Relaxed structures: AlB5N6

Hydrostatic pressure was applied to AlB5N6. The atoms and the lattice relaxed at each pressure.

AlB5N6 (P3m1), relaxed in r2SCAN-L (VASP):
{"group": "P3m1", "cell": {"a": 2.648, "c": 13.165}, "sites": [["Al", "1a", 0, 0, 0.6679], ["B", "1a", 0, 0, 0.0055], ["B", "1a", 0, 0, 0.3244], ["B", "1c", "2/3", "1/3", 0.1649], ["B", "1c", "2/3", "1/3", 0.484], ["B", "1c", "2/3", "1/3", 0.846], ["N", "1a", 0, 0, 0.2056], ["N", "1a", 0, 0, 0.5242], ["N", "1a", 0, 0, 0.8868], ["N", "1c", "2/3", "1/3", 0.0462], ["N", "1c", "2/3", "1/3", 0.3649], ["N", "1c", "2/3", "1/3", 0.7296]]}

AlB5N6 (P3m1), relaxed in TPSS (VASP):
{"group": "P3m1", "cell": {"a": 2.652, "c": 13.201}, "sites": [["Al", "1a", 0, 0, 0.6679], ["B", "1a", 0, 0, 0.0057], ["B", "1a", 0, 0, 0.3242], ["B", "1c", "2/3", "1/3", 0.1649], ["B", "1c", "2/3", "1/3", 0.4838], ["B", "1c", "2/3", "1/3", 0.8463], ["N", "1a", 0, 0, 0.2054], ["N", "1a", 0, 0, 0.5237], ["N", "1a", 0, 0, 0.887], ["N", "1c", "2/3", "1/3", 0.0462], ["N", "1c", "2/3", "1/3", 0.3646], ["N", "1c", "2/3", "1/3", 0.7301]]}

AlB5N6 (P3m1), at 2.5 GPa, relaxed in r2SCAN (VASP):
{"group": "P3m1", "cell": {"a": 2.638, "c": 13.117}, "sites": [["Al", "1a", 0, 0, 0.6679], ["B", "1a", 0, 0, 0.0055], ["B", "1a", 0, 0, 0.3244], ["B", "1c", "2/3", "1/3", 0.1649], ["B", "1c", "2/3", "1/3", 0.4841], ["B", "1c", "2/3", "1/3", 0.846], ["N", "1a", 0, 0, 0.2055], ["N", "1a", 0, 0, 0.5242], ["N", "1a", 0, 0, 0.8867], ["N", "1c", "2/3", "1/3", 0.0461], ["N", "1c", "2/3", "1/3", 0.3649], ["N", "1c", "2/3", "1/3", 0.7296]]}

AlB5N6 (P3m1), at 2.5 GPa, relaxed in PBEsol (VASP):
{"group": "P3m1", "cell": {"a": 2.632, "c": 13.126}, "sites": [["Al", "1a", 0, 0, 0.6675], ["B", "1a", 0, 0, 0.006], ["B", "1a", 0, 0, 0.3241], ["B", "1c", "2/3", "1/3", 0.165], ["B", "1c", "2/3", "1/3", 0.4835], ["B", "1c", "2/3", "1/3", 0.8468], ["N", "1a", 0, 0, 0.2053], ["N", "1a", 0, 0, 0.5231], ["N", "1a", 0, 0, 0.8873], ["N", "1c", "2/3", "1/3", 0.0463], ["N", "1c", "2/3", "1/3", 0.3643], ["N", "1c", "2/3", "1/3", 0.7307]]}

AlB5N6 (P3m1), at 2.5 GPa, relaxed in r2SCAN-L (VASP):
{"group": "P3m1", "cell": {"a": 2.641, "c": 13.135}, "sites": [["Al", "1a", 0, 0, 0.6678], ["B", "1a", 0, 0, 0.0056], ["B", "1a", 0, 0, 0.3244], ["B", "1c", "2/3", "1/3", 0.165], ["B", "1c", "2/3", "1/3", 0.484], ["B", "1c", "2/3", "1/3", 0.846], ["N", "1a", 0, 0, 0.2056], ["N", "1a", 0, 0, 0.5242], ["N", "1a", 0, 0, 0.8868], ["N", "1c", "2/3", "1/3", 0.0462], ["N", "1c", "2/3", "1/3", 0.3649], ["N", "1c", "2/3", "1/3", 0.7297]]}

AlB5N6 (P3m1), at 5 GPa, relaxed in r2SCAN (VASP):
{"group": "P3m1", "cell": {"a": 2.631, "c": 13.089}, "sites": [["Al", "1a", 0, 0, 0.6678], ["B", "1a", 0, 0, 0.0056], ["B", "1a", 0, 0, 0.3244], ["B", "1c", "2/3", "1/3", 0.165], ["B", "1c", "2/3", "1/3", 0.4841], ["B", "1c", "2/3", "1/3", 0.846], ["N", "1a", 0, 0, 0.2055], ["N", "1a", 0, 0, 0.5242], ["N", "1a", 0, 0, 0.8867], ["N", "1c", "2/3", "1/3", 0.0461], ["N", "1c", "2/3", "1/3", 0.3649], ["N", "1c", "2/3", "1/3", 0.7297]]}

AlB5N6 (P3m1), at 5 GPa, relaxed in PBEsol (VASP):
{"group": "P3m1", "cell": {"a": 2.625, "c": 13.098}, "sites": [["Al", "1a", 0, 0, 0.6674], ["B", "1a", 0, 0, 0.006], ["B", "1a", 0, 0, 0.3241], ["B", "1c", "2/3", "1/3", 0.165], ["B", "1c", "2/3", "1/3", 0.4835], ["B", "1c", "2/3", "1/3", 0.8468], ["N", "1a", 0, 0, 0.2053], ["N", "1a", 0, 0, 0.5231], ["N", "1a", 0, 0, 0.8873], ["N", "1c", "2/3", "1/3", 0.0463], ["N", "1c", "2/3", "1/3", 0.3643], ["N", "1c", "2/3", "1/3", 0.7308]]}

AlB5N6 (P3m1), at 5 GPa, relaxed in r2SCAN-L (VASP):
{"group": "P3m1", "cell": {"a": 2.634, "c": 13.107}, "sites": [["Al", "1a", 0, 0, 0.6676], ["B", "1a", 0, 0, 0.0056], ["B", "1a", 0, 0, 0.3244], ["B", "1c", "2/3", "1/3", 0.165], ["B", "1c", "2/3", "1/3", 0.484], ["B", "1c", "2/3", "1/3", 0.8461], ["N", "1a", 0, 0, 0.2056], ["N", "1a", 0, 0, 0.5242], ["N", "1a", 0, 0, 0.8868], ["N", "1c", "2/3", "1/3", 0.0462], ["N", "1c", "2/3", "1/3", 0.3649], ["N", "1c", "2/3", "1/3", 0.7297]]}

AlB5N6 (P3m1), at 10 GPa, relaxed in r2SCAN (VASP):
{"group": "P3m1", "cell": {"a": 2.619, "c": 13.037}, "sites": [["Al", "1a", 0, 0, 0.6676], ["B", "1a", 0, 0, 0.0056], ["B", "1a", 0, 0, 0.3244], ["B", "1c", "2/3", "1/3", 0.165], ["B", "1c", "2/3", "1/3", 0.4841], ["B", "1c", "2/3", "1/3", 0.8461], ["N", "1a", 0, 0, 0.2055], ["N", "1a", 0, 0, 0.5242], ["N", "1a", 0, 0, 0.8868], ["N", "1c", "2/3", "1/3", 0.0461], ["N", "1c", "2/3", "1/3", 0.3649], ["N", "1c", "2/3", "1/3", 0.7298]]}

AlB5N6 (P3m1), at 10 GPa, relaxed in PBEsol (VASP):
{"group": "P3m1", "cell": {"a": 2.612, "c": 13.044}, "sites": [["Al", "1a", 0, 0, 0.6671], ["B", "1a", 0, 0, 0.006], ["B", "1a", 0, 0, 0.3241], ["B", "1c", "2/3", "1/3", 0.1651], ["B", "1c", "2/3", "1/3", 0.4835], ["B", "1c", "2/3", "1/3", 0.8469], ["N", "1a", 0, 0, 0.2053], ["N", "1a", 0, 0, 0.5231], ["N", "1a", 0, 0, 0.8873], ["N", "1c", "2/3", "1/3", 0.0463], ["N", "1c", "2/3", "1/3", 0.3643], ["N", "1c", "2/3", "1/3", 0.7308]]}

AlB5N6 (P3m1), at 10 GPa, relaxed in r2SCAN-L (VASP):
{"group": "P3m1", "cell": {"a": 2.621, "c": 13.053}, "sites": [["Al", "1a", 0, 0, 0.6674], ["B", "1a", 0, 0, 0.0057], ["B", "1a", 0, 0, 0.3244], ["B", "1c", "2/3", "1/3", 0.165], ["B", "1c", "2/3", "1/3", 0.484], ["B", "1c", "2/3", "1/3", 0.8461], ["N", "1a", 0, 0, 0.2056], ["N", "1a", 0, 0, 0.5241], ["N", "1a", 0, 0, 0.8868], ["N", "1c", "2/3", "1/3", 0.0462], ["N", "1c", "2/3", "1/3", 0.3649], ["N", "1c", "2/3", "1/3", 0.7298]]}

AlB5N6 (P3m1), at 10 GPa, relaxed in TPSS (VASP):
{"group": "P3m1", "cell": {"a": 2.625, "c": 13.088}, "sites": [["Al", "1a", 0, 0, 0.6674], ["B", "1a", 0, 0, 0.0058], ["B", "1a", 0, 0, 0.3243], ["B", "1c", "2/3", "1/3", 0.165], ["B", "1c", "2/3", "1/3", 0.4838], ["B", "1c", "2/3", "1/3", 0.8465], ["N", "1a", 0, 0, 0.2054], ["N", "1a", 0, 0, 0.5236], ["N", "1a", 0, 0, 0.887], ["N", "1c", "2/3", "1/3", 0.0462], ["N", "1c", "2/3", "1/3", 0.3646], ["N", "1c", "2/3", "1/3", 0.7302]]}
